Relaxed structures: CaBi2Pb

The amount of Ag in CaBi2Pb was varied, by putting it in place of one Pb atom in cells of 32 and 16 atoms. In each cell the atoms and the lattice relaxed.

Ag substituting for Pb in CaBi2Pb (P4/mmm), 12.5% Ag, relaxed in r2SCAN (VASP):
{"group": "I4/mmm", "cell": {"a": 10.211, "c": 18.564}, "sites": [["Ag", "2a", 0, 0, 0], ["Bi", "16n", 0, 0.2347, 0.1208], ["Bi", "16n", 0, 0.2575, 0.3746], ["Ca", "8f", 0.25, 0.25, 0.25], ["Ca", "8h", 0.248, 0.248, 0.5], ["Pb", "2b", 0, 0, 0.5], ["Pb", "4c", 0, 0.5, 0], ["Pb", "4d", 0, 0.5, 0.25], ["Pb", "4e", 0, 0, 0.2598]]}

Ag substituting for Pb in CaBi2Pb (P4/mmm), 12.5% Ag, relaxed in PBEsol (VASP):
{"group": "I4/mmm", "cell": {"a": 10.017, "c": 18.541}, "sites": [["Ag", "2a", 0, 0, 0], ["Bi", "16n", 0, 0.2376, 0.1209], ["Bi", "16n", 0, 0.255, 0.375], ["Ca", "8f", 0.25, 0.25, 0.25], ["Ca", "8h", 0.2491, 0.2491, 0.5], ["Pb", "2b", 0, 0, 0.5], ["Pb", "4c", 0, 0.5, 0], ["Pb", "4d", 0, 0.5, 0.25], ["Pb", "4e", 0, 0, 0.257]]}

Ag substituting for Pb in CaBi2Pb (P4/mmm), 12.5% Ag, relaxed in LDA (CP2K):
{"group": "I4/mmm", "cell": {"a": 9.97, "c": 18.144}, "sites": [["Ag", "2b", 0, 0, 0.5], ["Bi", "16n", 0, 0.2372, 0.3794], ["Bi", "16n", 0, 0.2554, 0.1254], ["Ca", "8f", 0.25, 0.25, 0.25], ["Ca", "8h", 0.2484, 0.2484, 0], ["Pb", "2a", 0, 0, 0], ["Pb", "4c", 0, 0.5, 0], ["Pb", "4d", 0, 0.5, 0.25], ["Pb", "4e", 0, 0, 0.2436]]}

Ag substituting for Pb in CaBi2Pb (P4/mmm), 25% Ag, relaxed in r2SCAN (VASP):
{"group": "I4/mmm", "cell": {"a": 10.216, "c": 9.112}, "sites": [["Ag", "2a", 0, 0, 0], ["Bi", "16n", 0, 0.2426, 0.2405], ["Ca", "8h", 0.2452, 0.2452, 0.5], ["Pb", "2b", 0, 0, 0.5], ["Pb", "4c", 0, 0.5, 0]]}

Ag substituting for Pb in CaBi2Pb (P4/mmm), 25% Ag, relaxed in PBEsol (VASP):
{"group": "I4/mmm", "cell": {"a": 10.054, "c": 9.04}, "sites": [["Ag", "2a", 0, 0, 0], ["Bi", "16n", 0, 0.2424, 0.2387], ["Ca", "8h", 0.2441, 0.2441, 0.5], ["Pb", "2b", 0, 0, 0.5], ["Pb", "4c", 0, 0.5, 0]]}

Ag substituting for Pb in CaBi2Pb (P4/mmm), 25% Ag, relaxed in LDA (GPAW):
{"group": "I4/mmm", "cell": {"a": 9.942, "c": 8.909}, "sites": [["Ag", "2a", 0, 0, 0], ["Bi", "16n", 0, 0.2423, 0.237], ["Ca", "8h", 0.2424, 0.2424, 0.5], ["Pb", "2b", 0, 0, 0.5], ["Pb", "4c", 0, 0.5, 0]]}
